Crystal record: Ni3CuBi2 (P-6m2)

Ni3CuBi2 was derived from Ni3CuIn2 (P-6m2; itself made from Ni2In by substitution) by replacing In by Bi.

Structure relaxed by PBE in our DFT code. Relaxed separately: the machine-learned potential MACE-MPA-0, r2SCAN (our DFT code) and AM05 (VASP).

Computing times, on virtual CPUs of a shared Intel Xeon (Granite Rapids) server
Method | k-points | One run
PBE (our DFT code) | 11×11×8 | 2.1 min on 1 CPU
AM05 (VASP) | 11×11×8 | not given
r2SCAN (our DFT code) | 11×11×8 | 2.8 min on 1 CPU
MACE-MPA-0 | n/a | under 1 s on 1 CPU
One run is the wall time to compute the 6-atom cell from scratch, at fixed geometry with those k-points, plus any analysis of its bands, orbitals and charges, which differs between methods.

A machine-learned potential finds that this structure, once disturbed, distorts and gains at least 132 meV per atom. The density of states is a broadened average over interpolated bands, and can be 20% or more from the value at the Fermi level itself. The properties listed below are for a state with no moment on Ni.

The crystal is hexagonal (P-6m2). Its primitive cell in extended XYZ format, in Å:
6
Lattice="4.5409 0 0 -2.2705 3.9325 0 0 0 5.5429" pbc="T T T"
Ni 2.27 1.311 1.392
Ni 2.27 1.311 4.151
Ni 0 2.622 2.771
Cu 0 0 0
Bi 0 2.622 0
Bi 0 0 2.771

Property | Method and value
Formation energy (eV/atom) | PBE gives 0.291, MACE-MPA-0 gives 0.260, r2SCAN gives 0.377, AM05 gives 0.261
Volume per atom (Å³) | PBE gives 16.50, MACE-MPA-0 gives 16.41, r2SCAN gives 15.88, AM05 gives 15.59
Density of states at E_F (states/eV per atom) | PBE gives 0.67, r2SCAN gives 0.61, AM05 gives 0.62

It has no band gap in PBE, and the states at the Fermi level are mainly Ni d.

At 0 K, MACE-MPA-0 finds a vibration that is very soft or unstable. In PBE it is unstable against its elements.